Relaxed structures: NiPdRh4S8

Hydrostatic pressure was applied to NiPdRh4S8. The atoms and the lattice relaxed at each pressure.

NiPdRh4S8 (F-43m), at 1.5 GPa, relaxed in PBE (Quantum ESPRESSO):
{"group": "F-43m", "cell": {"a": 9.806}, "sites": [["Ni", "4a", 0, 0, 0], ["Pd", "4d", 0.25, 0.25, 0.75], ["Rh", "16e", 0.1266, 0.1266, 0.3734], ["S", "16e", 0.1133, 0.1133, 0.6133], ["S", "16e", 0.1301, 0.1301, 0.1301]]}

NiPdRh4S8 (F-43m), at 3 GPa, relaxed in PBE (Quantum ESPRESSO):
{"group": "F-43m", "cell": {"a": 9.769}, "sites": [["Ni", "4a", 0, 0, 0], ["Pd", "4c", 0.25, 0.25, 0.25], ["Rh", "16e", 0.1267, 0.1267, 0.6267], ["S", "16e", 0.1135, 0.1135, 0.3865], ["S", "16e", 0.1298, 0.1298, 0.8702]]}

NiPdRh4S8 (F-43m), at 6 GPa, relaxed in PBE (Quantum ESPRESSO):
{"group": "F-43m", "cell": {"a": 9.701}, "sites": [["Ni", "4a", 0, 0, 0], ["Pd", "4d", 0.25, 0.25, 0.75], ["Rh", "16e", 0.1269, 0.1269, 0.3731], ["S", "16e", 0.1138, 0.1138, 0.6138], ["S", "16e", 0.1292, 0.1292, 0.1292]]}
